Relaxed structures: Ti2SiGe

The amount of Sb in Ti2SiGe was varied, by putting it in place of one Ge atom in cells of 32 and 16 atoms. In each cell the atoms and the lattice relaxed.

Sb substituting for Ge in Ti2SiGe (Pmmm), 12.5% Sb, relaxed in PBEsol (GPAW):
{"group": "Fmmm", "cell": {"a": 8.864, "b": 14.552, "c": 15.063}, "sites": [["Ge", "4a", 0, 0, 0], ["Ge", "8c", 0, 0.25, 0.25], ["Ge", "8h", 0, 0.2492, 0.5], ["Ge", "8i", 0, 0, 0.2506], ["Sb", "4b", 0, 0, 0.5], ["Si", "16k", 0.25, 0.125, 0.25], ["Si", "16o", 0.2354, 0.1264, 0], ["Ti", "16j", 0.25, 0.25, 0.1253], ["Ti", "16m", 0, 0.125, 0.1273], ["Ti", "16m", 0, 0.1281, 0.3711], ["Ti", "16n", 0.2472, 0, 0.1255]]}

Sb substituting for Ge in Ti2SiGe (Pmmm), 25% Sb, relaxed in PBEsol (GPAW):
{"group": "Immm", "cell": {"a": 7.277, "b": 7.533, "c": 9.027}, "sites": [["Ge", "2a", 0, 0, 0], ["Ge", "2c", 0, 0, 0.5], ["Ge", "2d", 0, 0.5, 0], ["Sb", "2b", 0, 0.5, 0.5], ["Si", "8m", 0.248, 0, 0.2592], ["Ti", "8l", 0, 0.249, 0.2488], ["Ti", "8n", 0.2439, 0.2562, 0]]}
